Relaxed structures: Ni2AuSn

Films of Ni2AuSn with (101) faces were cut to different thicknesses. Each has the bulk's composition, and bare surfaces. The in-plane lattice was held at the bulk's, and all atoms relaxed.

The (101) surface of Ni2AuSn (I4/mmm), 4.4 Å film, relaxed in r2SCAN:
8
Lattice="5.3493 -0.016 0 -2.1898 4.8806 0 0 0 15.4261" pbc="T T F"
Sn 4.785 0.35 6.355
Au 1.092 2.749 6.561
Ni 2.067 0.232 6.831
Ni 3.788 2.882 6.831
Ni 0.55 1.217 8.596
Ni 2.271 3.867 8.596
Au 3.246 1.35 8.865
Sn -0.447 3.749 9.071

The (101) surface of Ni2AuSn (I4/mmm), 4.4 Å film, relaxed in PBEsol:
8
Lattice="5.3202 -0.0001 0 -2.1635 4.8605 0 0 0 15.4261" pbc="T T F"
Sn 4.734 0.38 6.379
Au 1.081 2.753 6.584
Ni 2.042 0.25 6.816
Ni 3.759 2.893 6.816
Ni 0.568 1.207 8.611
Ni 2.285 3.851 8.611
Au 3.246 1.347 8.842
Sn -0.408 3.72 9.048

The (101) surface of Ni2AuSn (I4/mmm), 8.8 Å film, relaxed in r2SCAN:
16
Lattice="5.3493 -0.016 0 -2.1898 4.8806 0 0 0 19.8329" pbc="T T F"
Sn 4.624 0.455 6.378
Au 0.906 2.87 6.551
Ni 1.891 0.406 6.746
Ni 3.558 2.972 6.746
Au 3.285 1.325 8.798
Ni 0.575 1.449 8.822
Ni 2.07 3.751 8.822
Sn -0.607 3.853 8.835
Sn 1.765 2.312 10.998
Ni -0.912 2.414 11.01
Ni 0.583 4.716 11.01
Au -2.127 4.84 11.034
Ni 1.456 0.879 13.087
Ni 2.949 3.177 13.087
Au 0.252 3.295 13.282
Sn 4.073 0.813 13.455

The (101) surface of Ni2AuSn (I4/mmm), 8.8 Å film, relaxed in PBEsol:
16
Lattice="5.3202 -0.0001 0 -2.1635 4.8605 0 0 0 19.8329" pbc="T T F"
Sn 4.624 0.452 6.411
Au 0.921 2.857 6.571
Ni 1.916 0.411 6.76
Ni 3.56 2.943 6.76
Au 3.278 1.327 8.821
Ni 0.585 1.443 8.823
Ni 2.076 3.739 8.823
Sn -0.585 3.835 8.835
Sn 1.755 2.316 10.998
Ni -0.906 2.412 11.01
Ni 0.585 4.708 11.01
Au -2.108 4.824 11.012
Ni 1.417 0.879 13.073
Ni 2.93 3.208 13.073
Au 0.249 3.294 13.262
Sn 4.03 0.838 13.422

The (101) surface of Ni2AuSn (I4/mmm), 13.2 Å film, relaxed in r2SCAN:
24
Lattice="5.3493 -0.016 0 -2.1898 4.8806 0 0 0 24.2397" pbc="T T F"
Sn 4.549 0.504 6.365
Au 0.836 2.915 6.544
Ni 1.823 0.461 6.74
Ni 3.48 3.011 6.74
Au 3.192 1.385 8.803
Ni 0.485 1.492 8.806
Ni 1.994 3.815 8.806
Sn -0.672 3.894 8.816
Au -0.001 0 10.992
Sn 1.634 2.397 11.014
Ni -1.057 2.456 11.024
Ni 0.486 4.831 11.024
Ni 1.224 0.894 13.216
Sn 3.883 0.937 13.225
Au 0.168 3.349 13.247
Ni 2.841 3.383 13.216
Ni -0.318 1.858 15.434
Au 2.325 1.948 15.437
Sn -1.351 4.336 15.423
Ni 1.333 4.4 15.434
Ni 2.037 0.322 17.5
Ni 3.693 2.873 17.5
Au 4.68 0.418 17.696
Sn 0.968 2.83 17.875

The (101) surface of Ni2AuSn (I4/mmm), 13.2 Å film, relaxed in PBEsol:
24
Lattice="5.3202 -0.0001 0 -2.1635 4.8605 0 0 0 24.2397" pbc="T T F"
Sn 4.567 0.489 6.412
Au 0.859 2.898 6.572
Ni 1.869 0.468 6.77
Ni 3.49 2.963 6.77
Ni 0.513 1.485 8.816
Ni 2.009 3.788 8.816
Sn -0.645 3.874 8.826
Au 3.204 1.374 8.85
Au 5.3 0.013 10.979
Sn 1.642 2.389 11.027
Ni -1.03 2.474 11.04
Ni 0.478 4.796 11.04
Ni 1.206 0.867 13.2
Sn 3.854 0.952 13.213
Ni 2.855 3.406 13.2
Au 0.196 3.328 13.261
Ni -0.337 1.856 15.423
Au 2.292 1.967 15.39
Sn -1.342 4.327 15.414
Ni 1.325 4.414 15.423
Ni 2.007 0.378 17.47
Ni 3.628 2.873 17.47
Au 4.638 0.443 17.668
Sn 0.93 2.852 17.828
